Relaxed structures: NbS2

In NbS2, a fraction x of the Nb atoms was replaced by V. Every composition used one cell of 12 atoms with 4 of these sites, and the atoms and the lattice relaxed.

NbS2 (Cmcm), relaxed in r2SCAN+D3(BJ):
{"group": "Cmcm", "cell": {"a": 3.332, "b": 5.773, "c": 11.954}, "sites": [["Nb", "4c", 0, 0.0003, 0.75], ["S", "8f", 0, 0.3335, 0.1202]]}

NbS2 (Cmcm), relaxed in rVV10:
{"group": "Cmcm", "cell": {"a": 3.373, "b": 5.846, "c": 12.014}, "sites": [["Nb", "4c", 0, 0.0001, 0.75], ["S", "8f", 0, 0.3335, 0.119]]}

Nb3VS8 (Imm2), spin-polarized, relaxed in rVV10:
{"group": "Imm2", "cell": {"a": 3.345, "b": 23.927, "c": 5.789}, "sites": [["Nb", "2a", 0, 0, 0.0002], ["Nb", "4d", 0, 0.2499, 0.9995], ["S", "4d", 0, 0.0628, 0.6584], ["S", "4d", 0, 0.184, 0.3335], ["S", "4d", 0, 0.3164, 0.3326], ["S", "4d", 0, 0.4354, 0.6759], ["V", "2b", 0, 0.5, 0.9997]]}

NbV3S8 (Imm2), spin-polarized, relaxed in rVV10:
{"group": "Imm2", "cell": {"a": 3.266, "b": 23.729, "c": 5.649}, "sites": [["Nb", "2a", 0, 0, 0.9997], ["S", "4d", 0, 0.0641, 0.3427], ["S", "4d", 0, 0.188, 0.6662], ["S", "4d", 0, 0.3125, 0.667], ["S", "4d", 0, 0.4338, 0.3238], ["V", "2b", 0, 0.5, 0.001], ["V", "4d", 0, 0.2499, 0]]}

VS2 (Cmcm), spin-polarized, relaxed in r2SCAN+D3(BJ):
{"group": "Cmcm", "cell": {"a": 3.171, "b": 5.492, "c": 11.919}, "sites": [["S", "8f", 0, 0.3334, 0.1262], ["V", "4c", 0, 0.0001, 0.25]]}

VS2 (Cmcm), spin-polarized, relaxed in rVV10:
{"group": "Cmcm", "cell": {"a": 3.217, "b": 5.57, "c": 11.807}, "sites": [["S", "8f", 0, 0.333, 0.1239], ["V", "4c", 0, 0.0003, 0.75]]}
